Crystal record: K2NiSi2O6 (Fdd2)

The starting structure is that of Na2ZnSi2O6 (Fdd2), with Zn replaced by Ni, and Na replaced by K.

Method
VASP relaxed the atoms and the lattice in PBE+U, with PBE PAW potentials (O, Si, K_sv, Ni_pv), a 520 eV cutoff, Gaussian smearing of 0.05 eV, U = 6.2 eV on Ni d and 4×4×4 k-points along the computed cell's own vectors. r2SCAN was run once at that geometry, with no U, from the same starting spins. The spins are collinear and spin–orbit coupling is left out, so no moment has an orbital part. An atom's moment is the part within a sphere round it, so the atoms' moments needn't add up to the cell's. In a test, such moments on V to Ni lay typically 0.2 to 0.4 μB from measured ordered moments. In a test, a search of spin orders like the one below ended with antiparallel spins for three in four known antiferromagnets, and with parallel ones for seven in eight ferromagnets.

Computing times, on virtual CPUs of a shared Intel Xeon server
Method | k-points | Work | Runs | Total CPU time
PBE+U (VASP) | 4×4×4 | 1 cell of 22 atoms, relaxed | 4 | 2.1 h
r2SCAN (VASP) | 4×4×4 | 1 cell of 22 atoms, fixed geometry | 1 | 66 min
A total includes any relaxation, mostly from another method's geometry, and further runs for band edges, spin states, other properties or references, whose cells and meshes can differ.

The PBE+U formation energy is against the pure elements, each relaxed by the same method but with no U on Ni. It includes the fitted corrections of Wang et al. (2021) that the Materials Project uses: −0.687 eV for each O and −2.541 eV for each Ni. In a test on known compounds, such values lay typically 0.05 eV per atom from measured enthalpies, and over 0.18 in one case of ten. It doesn't show whether the crystal is stable against other compounds.

Structure
The crystal is orthorhombic, Fdd2 (No. 43), with a = 7.628 Å, b = 24.025 Å, c = 7.302 Å. These and the sites are of the conventional cell, and the computed one has 22 atoms.

Element | Site | Position | Spin moment in PBE+U (μB) | Spin moment in r2SCAN (μB)
O | 16b | 0.1934, 0.0314, 0.1223 | 0.03 | 0.06
O | 16b | 0.3466, 0.1311, 0.1666 | 0.00 | 0.00
O | 16b | 0.1649, 0.1784, 0.6123 | 0.02 | 0.04
Si | 16b | 0.2655, 0.0852, 0.0140 | 0.01 | 0.01
K | 16b | 0.0164, 0.1776, 0.2508 | 0.00 | 0.00
Ni | 8a | 0, 0, 0.2639 | 1.80 | 1.69

Results
Net spin moment of the 22-atom cell: PBE+U gives 4.00 μB, r2SCAN gives 4.00 μB
Formation energy: PBE+U gives −2.594 eV/atom
Volume: PBE+U gives 15.21 Å³ per atom

In PBE+U the state given has parallel spins, and a gap at the computed k-points. Its spins started with sizes of 3 μB on Ni. The crystal was first relaxed from a start with parallel spins, and one other pattern of signs was then tried at that geometry. The first state is the one given. The other had antiparallel spins that cancel, and lay within 1 meV per atom of Ni of it, above or below. So small a difference leaves the true order open. The relaxation kept the symmetry of the atoms and their starting spins. Any distortions of under 0.02 Å were then averaged out.